Relaxed structures: Sn4S7Te

The amount of In in Sn4S7Te was varied, by putting it in place of one Sn atom (site 2 of 4) in cells of 24 and 12 atoms. In each cell the atoms and the lattice relaxed.

Sn4S7Te (Pm), relaxed in r2SCAN+rVV10 (our DFT code):
{"group": "Pm", "cell": {"a": 6.429, "b": 3.718, "c": 12.234, "beta": 90.07}, "sites": [["S", "1a", 0.335, 0, 0.2428], ["S", "1a", 0.6643, 0, 0.7624], ["S", "1a", 0.9988, 0, 0.9992], ["S", "1b", 0.1686, 0.5, 0.7637], ["S", "1b", 0.496, 0.5, 0.4811], ["S", "1b", 0.5016, 0.5, 0.0002], ["S", "1b", 0.8327, 0.5, 0.2452], ["Sn", "1a", 0.3337, 0, 0.8829], ["Sn", "1a", 0.6636, 0, 0.3649], ["Sn", "1b", 0.1708, 0.5, 0.3608], ["Sn", "1b", 0.833, 0.5, 0.8807], ["Te", "1a", 0.0019, 0, 0.5159]]}

Sn4S7Te (Pm), relaxed in HSE06+D3(BJ) (our DFT code):
{"group": "Pm", "cell": {"a": 6.353, "b": 3.687, "c": 11.722, "beta": 90.03}, "sites": [["S", "1a", 0.3351, 0, 0.2401], ["S", "1a", 0.6633, 0, 0.757], ["S", "1a", 0.998, 0, 0.0017], ["S", "1b", 0.1699, 0.5, 0.759], ["S", "1b", 0.4959, 0.5, 0.4866], ["S", "1b", 0.5026, 0.5, 0.0032], ["S", "1b", 0.8326, 0.5, 0.2422], ["Sn", "1a", 0.3339, 0, 0.8825], ["Sn", "1a", 0.6635, 0, 0.3661], ["Sn", "1b", 0.1697, 0.5, 0.362], ["Sn", "1b", 0.833, 0.5, 0.8789], ["Te", "1a", 0.0025, 0, 0.5206]]}

Sn4S7Te (Pm), relaxed in optB88-vdW (CP2K):
{"group": "Pm", "cell": {"a": 6.62, "b": 3.798, "c": 11.972, "beta": 90.14}, "sites": [["S", "1a", 0, 0, 0.0054], ["S", "1a", 0.3356, 0, 0.2357], ["S", "1a", 0.665, 0, 0.7575], ["S", "1b", 0.1703, 0.5, 0.7592], ["S", "1b", 0.4929, 0.5, 0.4858], ["S", "1b", 0.5042, 0.5, 0.0066], ["S", "1b", 0.83, 0.5, 0.2393], ["Sn", "1a", 0.3352, 0, 0.8845], ["Sn", "1a", 0.6626, 0, 0.365], ["Sn", "1b", 0.1712, 0.5, 0.3572], ["Sn", "1b", 0.8344, 0.5, 0.8812], ["Te", "1a", 0.9986, 0, 0.5224]]}

In substituting for Sn (site 2 of 4) in Sn4S7Te (Pm), 12.5% In, relaxed in r2SCAN+D3(BJ) (our DFT code):
24
Lattice="0 -7.3449 0 -6.4765 -3.6725 0.0019 0.0042 3.6725 -11.9895" pbc="T T T"
Sn -2.185 -3.672 -10.576
Sn -2.185 -0.001 -10.576
In -5.419 -5.509 -10.547
Sn -5.419 -1.836 -10.545
S -4.301 -3.636 -9.101
S -1.159 -1.836 -9.115
S -4.301 -0.037 -9.101
S -1.113 1.836 -9.091
Te -6.428 -7.331 -6.3
Te -6.428 -3.686 -6.3
S -3.142 -5.509 -5.815
S -3.142 -1.836 -5.803
Sn -4.27 -7.344 -4.404
Sn -4.27 -3.674 -4.404
Sn -1.104 -5.509 -4.278
Sn -1.108 -1.836 -4.256
S -5.383 -9.181 -2.938
S -2.165 -7.338 -2.861
S -5.377 -5.509 -2.933
S -2.165 -3.679 -2.861
S -3.28 -5.509 -0.036
S -0.048 -3.635 -0.002
S -3.231 -1.836 -0.015
S -0.048 -0.037 -0.002

In substituting for Sn (site 2 of 4) in Sn4S7Te (Pm), 12.5% In, relaxed in rVV10 (our DFT code):
24
Lattice="0 -7.5209 0 -6.6296 -3.7604 0.0071 0.014 3.7604 -11.7985" pbc="T T T"
In -5.542 -5.641 -10.373
Sn -2.233 -3.76 -10.416
Sn -5.543 -1.88 -10.368
Sn -2.233 -0.001 -10.416
S -4.394 -3.727 -8.906
S -1.178 -1.88 -8.925
S -4.394 -0.034 -8.906
S -1.138 1.88 -8.893
Te -6.565 -7.497 -6.273
Te -6.565 -3.784 -6.273
S -3.205 -5.641 -5.773
S -3.202 -1.88 -5.755
Sn -4.364 -7.519 -4.332
Sn -4.364 -3.762 -4.332
Sn -1.127 -5.641 -4.197
Sn -1.135 -1.88 -4.16
S -5.503 -9.401 -2.827
S -2.214 -7.51 -2.753
S -5.496 -5.641 -2.819
S -2.214 -3.771 -2.753
S -3.37 -5.641 -0.089
S -3.322 -1.88 -0.067
S -0.05 -3.724 -0.045
S -0.05 -0.037 -0.045

In substituting for Sn (site 2 of 4) in Sn4S7Te (Pm), 12.5% In, relaxed in r2SCAN+rVV10 (our DFT code):
24
Lattice="0 -7.3518 0 -6.4786 -3.6759 0.0025 0.0054 3.6759 -12.0091" pbc="T T T"
In -5.419 -5.514 -10.563
Sn -2.184 -3.675 -10.594
Sn -5.42 -1.838 -10.561
Sn -2.184 -0.001 -10.594
S -4.301 -3.639 -9.116
S -1.158 -1.838 -9.13
S -4.301 -0.036 -9.116
S -1.113 1.838 -9.107
Te -6.432 -7.339 -6.306
Te -6.432 -3.689 -6.306
S -3.144 -5.514 -5.824
S -3.143 -1.838 -5.813
Sn -4.271 -7.351 -4.41
Sn -4.271 -3.677 -4.41
Sn -1.104 -5.514 -4.286
Sn -1.107 -1.838 -4.265
S -5.384 -9.19 -2.941
S -2.165 -7.345 -2.866
S -5.378 -5.514 -2.937
S -2.165 -3.682 -2.866
S -3.281 -5.514 -0.036
S -0.047 -3.638 -0.002
S -3.232 -1.838 -0.016
S -0.047 -0.037 -0.002

In substituting for Sn (site 2 of 4) in Sn4S7Te (Pm), 12.5% In, relaxed in HSE06+D3(BJ) (our DFT code):
24
Lattice="0 -7.2451 0 -6.4121 -3.6225 0.0065 0.0127 3.6225 -11.5709" pbc="T T T"
In -5.358 -5.434 -10.159
Sn -2.159 -3.622 -10.207
Sn -5.359 -1.811 -10.155
Sn -2.159 -0.001 -10.207
S -4.241 -3.586 -8.723
S -1.147 -1.811 -8.743
S -4.241 -0.036 -8.723
S -1.101 1.811 -8.719
Te -6.356 -7.224 -6.145
Te -6.356 -3.643 -6.145
S -3.094 -5.434 -5.669
S -3.094 -1.811 -5.652
Sn -4.223 -7.243 -4.266
Sn -4.223 -3.624 -4.266
Sn -1.091 -5.434 -4.118
Sn -1.098 -1.811 -4.086
S -5.324 -9.056 -2.805
S -5.315 -5.434 -2.8
S -2.15 -7.235 -2.717
S -2.15 -3.633 -2.717
S -3.259 -5.434 -0.069
S -3.209 -1.811 -0.052
S -0.05 -3.584 -0.03
S -0.05 -0.038 -0.03

In substituting for Sn (site 2 of 4) in Sn4S7Te (Pm), 12.5% In, relaxed in optB88-vdW (CP2K):
24
Lattice="0 -7.5787 0 -6.6492 -3.7893 0.0103 0.02 3.7893 -11.7434" pbc="T T T"
Sn -2.226 -3.789 -10.377
Sn -2.226 0 -10.377
In -5.543 -5.684 -10.335
Sn -5.545 -1.895 -10.334
S -4.4 -3.759 -8.875
S -1.157 -1.895 -8.893
S -4.4 -0.031 -8.875
S -1.125 1.895 -8.859
Te -6.598 -7.561 -6.207
Te -6.598 -3.807 -6.207
S -3.233 -5.684 -5.741
S -3.228 -1.895 -5.725
Sn -4.384 -7.578 -4.294
Sn -4.384 -3.79 -4.294
Sn -1.132 -5.684 -4.176
Sn -1.139 -1.895 -4.143
S -5.522 -9.473 -2.788
S -5.516 -5.684 -2.782
S -2.22 -7.569 -2.728
S -2.22 -3.799 -2.728
S -3.366 -5.684 -0.105
S -0.042 -3.757 -0.064
S -3.327 -1.895 -0.079
S -0.042 -0.032 -0.064

In substituting for Sn (site 2 of 4) in Sn4S7Te (Pm), 25% In, relaxed in r2SCAN+D3(BJ) (our DFT code):
12
Lattice="0 -3.6566 0 6.6861 0 0.1545 0.2795 0 11.6595" pbc="T T T"
S 3.227 -1.828 0.228
S 6.639 0 0.159
Sn 4.521 0 1.445
In 0.934 -1.828 1.551
S 5.306 -1.828 3.02
S 1.989 0 3.155
Te 0.506 0 5.219
S 3.717 -1.828 5.979
Sn 2.577 0 7.339
Sn 5.803 -1.828 7.589
S 1.465 -1.828 8.763
S 4.691 0 8.947

In substituting for Sn (site 2 of 4) in Sn4S7Te (Pm), 25% In, relaxed in rVV10 (our DFT code):
12
Lattice="0 -3.7061 0 6.9386 0 0.1312 0.248 0 11.7205" pbc="T T T"
S 3.35 -1.853 0.183
Sn 4.749 0 1.365
In 0.98 -1.853 1.505
S 5.521 -1.853 2.994
S 2.037 0 3.184
Te 0.52 0 5.147
S 3.781 -1.853 6.003
Sn 2.65 0 7.429
Sn 5.941 -1.853 7.704
S 1.525 -1.853 8.873
S 4.781 0 9.083
S 7.162 0 11.78

In substituting for Sn (site 2 of 4) in Sn4S7Te (Pm), 25% In, relaxed in r2SCAN+rVV10 (our DFT code):
12
Lattice="0 -3.6601 0 6.6836 0 0.1545 0.2793 0 11.6633" pbc="T T T"
S 3.228 -1.83 0.223
S 6.637 0 0.158
Sn 4.518 0 1.449
In 0.936 -1.83 1.551
S 5.309 -1.83 3.024
S 1.994 0 3.155
Te 0.5 0 5.222
S 3.715 -1.83 5.979
Sn 2.573 0 7.341
Sn 5.8 -1.83 7.591
S 1.461 -1.83 8.768
S 4.687 0 8.951

In substituting for Sn (site 2 of 4) in Sn4S7Te (Pm), 25% In, relaxed in HSE06+D3(BJ) (our DFT code):
12
Lattice="0 -3.6193 0 6.593 0 0.133 0.2455 0 11.3347" pbc="T T T"
S 3.194 -1.81 0.162
Sn 4.468 0 1.376
In 0.941 -1.81 1.494
S 5.24 -1.81 2.947
S 1.986 0 3.082
Te 0.453 0 5.067
S 3.622 -1.81 5.781
Sn 2.501 0 7.143
Sn 5.696 -1.81 7.373
S 1.407 -1.81 8.562
S 4.598 0 8.726
S 6.802 0 11.424

In substituting for Sn (site 2 of 4) in Sn4S7Te (Pm), 25% In, relaxed in optB88-vdW (CP2K):
12
Lattice="0 -3.7211 0 6.9604 0 0.1144 0.2202 0 11.6958" pbc="T T T"
S 3.356 -1.861 0.166
Sn 4.777 0 1.331
In 0.984 -1.861 1.507
S 5.549 -1.861 2.966
S 2.036 0 3.165
Te 0.496 0 5.147
S 3.781 -1.861 5.976
Sn 2.62 0 7.384
Sn 5.929 -1.861 7.708
S 1.518 -1.861 8.858
S 4.756 0 9.072
S 7.172 0 11.734
